Relaxed structures: NbMn2S6

In NbMn2S6, every S atom was replaced by O or Te. Each began in the structure of NbMn2S6, and the atoms and the lattice relaxed within its symmetry.

NbMn2S6 (C2/m), spin-polarized, relaxed in rVV10:
{"group": "C2/m", "cell": {"a": 12.98, "b": 3.38, "c": 8.039, "beta": 107.69}, "sites": [["Mn", "4i", 0.1662, 0.5, 0.329], ["Nb", "2a", 0, 0, 0], ["S", "4i", 0.0253, 0.5, 0.7884], ["S", "4i", 0.1488, 0, 0.5212], ["S", "4i", 0.1983, 0, 0.1435]]}

NbMn2S6 (C2/m), spin-polarized, relaxed in r2SCAN+rVV10:
{"group": "C2/m", "cell": {"a": 13.013, "b": 3.35, "c": 8.059, "beta": 108.28}, "sites": [["Mn", "4i", 0.1666, 0.5, 0.3295], ["Nb", "2a", 0, 0, 0], ["S", "4i", 0.0233, 0.5, 0.7902], ["S", "4i", 0.1497, 0, 0.5199], ["S", "4i", 0.1971, 0, 0.1459]]}

NbMn2Te6 (C2/m), spin-polarized, relaxed in r2SCAN+rVV10 (doubtful):
{"group": "C2/m", "cell": {"a": 14.21, "b": 3.821, "c": 9.272, "beta": 104.42}, "sites": [["Mn", "4i", 0.1675, 0.5, 0.3299], ["Nb", "2a", 0, 0, 0], ["Te", "4i", 0.0305, 0.5, 0.7949], ["Te", "4i", 0.1397, 0, 0.5221], ["Te", "4i", 0.1993, 0, 0.1371]]}
